Relaxed structures: SnC9Si2

A uniaxial stress strained SnC9Si2 along [110]. Positive strain is tensile. Indices refer to the conventional cell of the ordered crystal (P-4m2). The atoms and the rest of the lattice relaxed, so that the only stress is the imposed one.

SnC9Si2 (P-4m2), +1.2% uniaxial strain along [110], relaxed in r2SCAN (VASP):
{"group": "C222", "cell": {"a": 4.02, "b": 4.082, "c": 12.759}, "sites": [["C", "2d", 0, 0, 0.5], ["C", "4i", 0, 0, 0.1837], ["C", "4j", 0, 0.5, 0.3211], ["C", "4k", 0.25, 0.25, 0.2534], ["C", "4k", 0.25, 0.25, 0.8795], ["Si", "4k", 0.25, 0.25, 0.5885], ["Sn", "2b", 0, 0.5, 0]]}

SnC9Si2 (P-4m2), +1.2% uniaxial strain along [110], relaxed in PBEsol (GPAW):
{"group": "C222", "cell": {"a": 3.992, "b": 4.055, "c": 12.793}, "sites": [["C", "2d", 0, 0, 0.5], ["C", "4i", 0, 0, 0.1828], ["C", "4j", 0, 0.5, 0.3184], ["C", "4k", 0.25, 0.25, 0.2523], ["C", "4k", 0.25, 0.25, 0.8788], ["Si", "4k", 0.25, 0.25, 0.5888], ["Sn", "2b", 0, 0.5, 0]]}

SnC9Si2 (P-4m2), +2.4% uniaxial strain along [110], relaxed in r2SCAN (VASP):
{"group": "C222", "cell": {"a": 4.007, "b": 4.13, "c": 12.738}, "sites": [["C", "2d", 0, 0, 0.5], ["C", "4i", 0, 0, 0.1837], ["C", "4j", 0, 0.5, 0.3213], ["C", "4k", 0.25, 0.25, 0.2534], ["C", "4k", 0.25, 0.25, 0.8797], ["Si", "4k", 0.25, 0.25, 0.5885], ["Sn", "2b", 0, 0.5, 0]]}

SnC9Si2 (P-4m2), +2.4% uniaxial strain along [110], relaxed in PBEsol (GPAW):
{"group": "C222", "cell": {"a": 3.976, "b": 4.103, "c": 12.772}, "sites": [["C", "2d", 0, 0, 0.5], ["C", "4i", 0, 0, 0.1828], ["C", "4j", 0, 0.5, 0.3186], ["C", "4k", 0.25, 0.25, 0.2523], ["C", "4k", 0.25, 0.25, 0.879], ["Si", "4k", 0.25, 0.25, 0.5889], ["Sn", "2b", 0, 0.5, 0]]}

SnC9Si2 (P-4m2), +3.6% uniaxial strain along [110], relaxed in r2SCAN (VASP):
{"group": "C222", "cell": {"a": 3.995, "b": 4.178, "c": 12.72}, "sites": [["C", "2d", 0, 0, 0.5], ["C", "4i", 0, 0, 0.1837], ["C", "4j", 0, 0.5, 0.3215], ["C", "4k", 0.25, 0.25, 0.2534], ["C", "4k", 0.25, 0.25, 0.8799], ["Si", "4k", 0.25, 0.25, 0.5884], ["Sn", "2b", 0, 0.5, 0]]}

SnC9Si2 (P-4m2), +3.6% uniaxial strain along [110], relaxed in PBEsol (GPAW):
{"group": "C222", "cell": {"a": 3.963, "b": 4.151, "c": 12.751}, "sites": [["C", "2d", 0, 0, 0.5], ["C", "4i", 0, 0, 0.1829], ["C", "4j", 0, 0.5, 0.3188], ["C", "4k", 0.25, 0.25, 0.2523], ["C", "4k", 0.25, 0.25, 0.8792], ["Si", "4k", 0.25, 0.25, 0.5889], ["Sn", "2b", 0, 0.5, 0]]}

SnC9Si2 (P-4m2), +3.6% uniaxial strain along [110], other dimensions held, relaxed in r2SCAN (VASP):
{"group": "C222", "cell": {"a": 4.033, "b": 4.178, "c": 12.781}, "sites": [["C", "2d", 0, 0, 0.5], ["C", "4i", 0, 0, 0.1837], ["C", "4j", 0, 0.5, 0.3217], ["C", "4k", 0.25, 0.25, 0.2535], ["C", "4k", 0.25, 0.25, 0.88], ["Si", "4k", 0.25, 0.25, 0.5884], ["Sn", "2b", 0, 0.5, 0]]}

SnC9Si2 (P-4m2), +3.6% uniaxial strain along [110], other dimensions held, relaxed in PBEsol (GPAW):
{"group": "C222", "cell": {"a": 4.007, "b": 4.151, "c": 12.82}, "sites": [["C", "2d", 0, 0, 0.5], ["C", "4i", 0, 0, 0.1829], ["C", "4j", 0, 0.5, 0.319], ["C", "4k", 0.25, 0.25, 0.2523], ["C", "4k", 0.25, 0.25, 0.8794], ["Si", "4k", 0.25, 0.25, 0.5889], ["Sn", "2b", 0, 0.5, 0]]}
